Relaxed structures: PbBi2ZrO6

One point defect at a time was put into PbBi2ZrO6: Bi vacancy (site 1 of 2); Bi vacancy (site 2 of 2); Pb-on-Bi antisite (site 2 of 2). The perfect cell has 30 atoms. Its lattice was held, and the atoms relaxed.

A neutral Bi vacancy (site 1 of 2) in PbBi2ZrO6 (R3), 30-atom cell, spin-polarized, relaxed in LDA (VASP):
29
Lattice="-5.9797 0 0 2.9899 -5.1786 0 0 0 14.6086" pbc="T T T"
Pb 0 -3.452 0.933
O -2.346 -3.813 1.672
O -5.12 -1.241 1.672
O -1.505 -0.125 1.672
Bi -2.99 -1.726 2.44
Zr 0 0 3.221
O -3.439 -3.369 4.126
O -1.343 -1.294 4.126
O -4.188 -0.516 4.126
Bi 0 -3.452 5.011
Pb -2.99 -1.726 5.725
O 0.318 -4.969 6.534
O -1.472 -2.969 6.534
O 1.154 -2.419 6.534
Zr 0 -3.452 8.19
O -1.009 -4.836 9.206
O 1.703 -3.634 9.206
O -0.694 -1.887 9.206
Bi -2.99 -1.726 9.776
Pb 0 0 10.334
O -2.307 -3.161 11.488
O -4.574 -1.601 11.488
O -2.089 -0.417 11.488
Bi 0 -3.452 12.149
Zr -2.99 -1.726 12.946
O -0.592 -5.109 13.791
O 1.73 -3.137 13.791
O -1.138 -2.112 13.791
Bi 0 0 14.597

A neutral Bi vacancy (site 2 of 2) in PbBi2ZrO6 (R3), 30-atom cell, spin-polarized, relaxed in LDA (VASP):
29
Lattice="-5.9797 0 0 2.9899 -5.1786 0 0 0 14.6086" pbc="T T T"
Pb 0 -3.452 0.872
O 1.208 -4.808 2.042
O -1.778 -3.82 2.042
O 0.57 -1.729 2.042
Bi -2.99 -1.726 2.551
Zr 0 0 3.017
O -3.531 -3.348 4.096
O -1.315 -1.384 4.096
O -4.124 -0.447 4.096
Bi 0 -3.452 4.656
Pb -2.99 -1.726 5.785
O 0.767 -4.782 6.411
O -1.535 -3.452 6.411
O 0.768 -2.123 6.411
Bi 0 0 7.322
Zr 0 -3.452 7.956
O -1.23 -4.863 8.789
O 1.837 -3.812 8.789
O -0.607 -1.682 8.789
Bi -2.99 -1.726 9.878
Pb 0 0 10.717
O -2.198 -3.026 11.484
O -4.511 -1.762 11.484
O -2.261 -0.39 11.484
Bi 0 -3.452 12.334
Zr -2.99 -1.726 13.102
O -0.254 -5.078 13.955
O 1.535 -2.86 13.955
O -1.281 -2.419 13.955

A neutral Pb-on-Bi antisite (site 2 of 2) in PbBi2ZrO6 (R3), 30-atom cell, spin-polarized, relaxed in LDA (VASP):
30
Lattice="-5.9797 0 0 2.9899 -5.1786 0 0 0 14.6086" pbc="T T T"
Pb 0 -3.452 0.982
O 1.402 -5.069 1.813
O -2.101 -3.858 1.813
O 0.699 -1.43 1.813
Bi -2.99 -1.726 2.568
Zr 0 0 3.252
O -3.559 -3.369 4.091
O -1.283 -1.397 4.091
O -4.128 -0.412 4.091
Bi 0 -3.452 4.838
Pb -2.99 -1.726 5.926
O 0.915 -4.678 6.461
O -1.519 -3.632 6.461
O 0.603 -2.047 6.461
Bi 0 0 7.359
Zr 0 -3.452 8.027
O -1.152 -4.902 8.888
O 1.831 -3.725 8.888
O -0.679 -1.73 8.888
Bi -2.99 -1.726 9.81
Pb 0 0 10.708
O -2.175 -3.03 11.467
O -4.527 -1.78 11.467
O -2.268 -0.368 11.467
Bi 0 -3.452 12.293
Zr -2.99 -1.726 13.003
O -0.447 -5.117 13.888
O 1.665 -3.007 13.888
O -1.218 -2.233 13.888
Pb 0 0 14.588
